Relaxed structures: Cs2NaLiTe2

In Cs2NaLiTe2, a fraction x of the Te atoms was replaced by Se. Every composition used one cell of 12 atoms with 4 of these sites, and the atoms and the lattice relaxed.

Cs2NaLiTe2 (P-4m2), relaxed in PBEsol (VASP):
{"group": "P-4m2", "cell": {"a": 5.148, "c": 8.326}, "sites": [["Cs", "2g", 0, 0.5, 0.6599], ["Li", "1b", 0.5, 0.5, 0], ["Na", "1a", 0, 0, 0], ["Te", "2g", 0, 0.5, 0.1914]]}

Cs2NaLiTe2 (P-4m2), relaxed in LDA (GPAW):
{"group": "P-4m2", "cell": {"a": 5.05, "c": 8.169}, "sites": [["Cs", "2g", 0, 0.5, 0.6575], ["Li", "1b", 0.5, 0.5, 0], ["Na", "1a", 0, 0, 0], ["Te", "2g", 0, 0.5, 0.1919]]}

Cs2NaLiTe2 (P-4m2), relaxed in BEEF-vdW (VASP):
{"group": "P-4m2", "cell": {"a": 5.271, "c": 8.595}, "sites": [["Cs", "2g", 0, 0.5, 0.6585], ["Li", "1b", 0.5, 0.5, 0], ["Na", "1a", 0, 0, 0], ["Te", "2g", 0, 0.5, 0.1872]]}

Cs4Na2Li2Te3Se (Fmm2), relaxed in PBEsol (VASP):
{"group": "Fmm2", "cell": {"a": 10.145, "b": 10.153, "c": 16.45}, "sites": [["Cs", "4a", 0, 0, 0.4217], ["Cs", "4a", 0, 0, 0.9236], ["Cs", "8b", 0.25, 0.25, 0.0813], ["Li", "8c", 0, 0.2394, 0.2477], ["Na", "8d", 0.2418, 0, 0.2467], ["Se", "4a", 0, 0, 0.1585], ["Te", "4a", 0, 0, 0.654], ["Te", "8b", 0.25, 0.25, 0.3454]]}

Cs4Na2Li2Te3Se (Fmm2), relaxed in LDA (GPAW):
{"group": "Fmm2", "cell": {"a": 9.943, "b": 9.954, "c": 16.144}, "sites": [["Cs", "4a", 0, 0, 0.423], ["Cs", "4a", 0, 0, 0.926], ["Cs", "8b", 0.25, 0.25, 0.0801], ["Li", "8c", 0, 0.2405, 0.2477], ["Na", "8d", 0.2412, 0, 0.2465], ["Se", "4a", 0, 0, 0.157], ["Te", "4a", 0, 0, 0.6544], ["Te", "8b", 0.25, 0.25, 0.3455]]}

Cs2NaLiTeSe (I212121), relaxed in PBEsol (VASP):
{"group": "I2_12_12_1", "cell": {"a": 7.055, "b": 7.093, "c": 16.22}, "sites": [["Cs", "4c", 0, 0.25, 0.1699], ["Cs", "4c", 0, 0.25, 0.6721], ["Li", "4b", 0.25, 0.0183, 0], ["Na", "4b", 0.25, 0.4842, 0], ["Se", "4c", 0, 0.25, 0.9087], ["Te", "4c", 0, 0.25, 0.4045]]}

Cs2NaLiTeSe (I212121), relaxed in LDA (GPAW):
{"group": "I2_12_12_1", "cell": {"a": 6.915, "b": 6.953, "c": 15.915}, "sites": [["Cs", "4c", 0, 0.25, 0.1711], ["Cs", "4c", 0, 0.25, 0.6742], ["Li", "4b", 0.25, 0.0168, 0], ["Na", "4b", 0.25, 0.483, 0], ["Se", "4c", 0, 0.25, 0.9075], ["Te", "4c", 0, 0.25, 0.405]]}

Cs2NaLiTeSe (I212121), relaxed in BEEF-vdW (VASP):
{"group": "I2_12_12_1", "cell": {"a": 7.215, "b": 7.255, "c": 16.805}, "sites": [["Cs", "4c", 0, 0.25, 0.1701], ["Cs", "4c", 0, 0.25, 0.6719], ["Li", "4b", 0.25, 0.0192, 0], ["Na", "4b", 0.25, 0.4845, 0], ["Se", "4c", 0, 0.25, 0.912], ["Te", "4c", 0, 0.25, 0.4058]]}

Cs4Na2Li2TeSe3 (Fmm2), relaxed in PBEsol (VASP):
{"group": "Fmm2", "cell": {"a": 9.774, "b": 9.845, "c": 16.06}, "sites": [["Cs", "4a", 0, 0, 0.0813], ["Cs", "4a", 0, 0, 0.5802], ["Cs", "8b", 0.25, 0.25, 0.4249], ["Li", "8d", 0.2413, 0, 0.2486], ["Na", "8c", 0, 0.2423, 0.2465], ["Se", "4a", 0, 0, 0.3412], ["Se", "8b", 0.25, 0.25, 0.1562], ["Te", "4a", 0, 0, 0.8448]]}

Cs4Na2Li2TeSe3 (Fmm2), relaxed in LDA (GPAW):
{"group": "Fmm2", "cell": {"a": 9.587, "b": 9.645, "c": 15.774}, "sites": [["Cs", "4a", 0, 0, 0.08], ["Cs", "4a", 0, 0, 0.5781], ["Cs", "8b", 0.25, 0.25, 0.4267], ["Li", "8d", 0.242, 0, 0.2484], ["Na", "8c", 0, 0.2417, 0.2465], ["Se", "4a", 0, 0, 0.3423], ["Se", "8b", 0.25, 0.25, 0.1559], ["Te", "4a", 0, 0, 0.8444]]}

Cs2NaLiSe2 (P-4m2), relaxed in LDA (GPAW):
{"group": "P-4m2", "cell": {"a": 4.719, "c": 7.788}, "sites": [["Cs", "2g", 0, 0.5, 0.6516], ["Li", "1b", 0.5, 0.5, 0], ["Na", "1a", 0, 0, 0], ["Se", "2g", 0, 0.5, 0.1867]]}
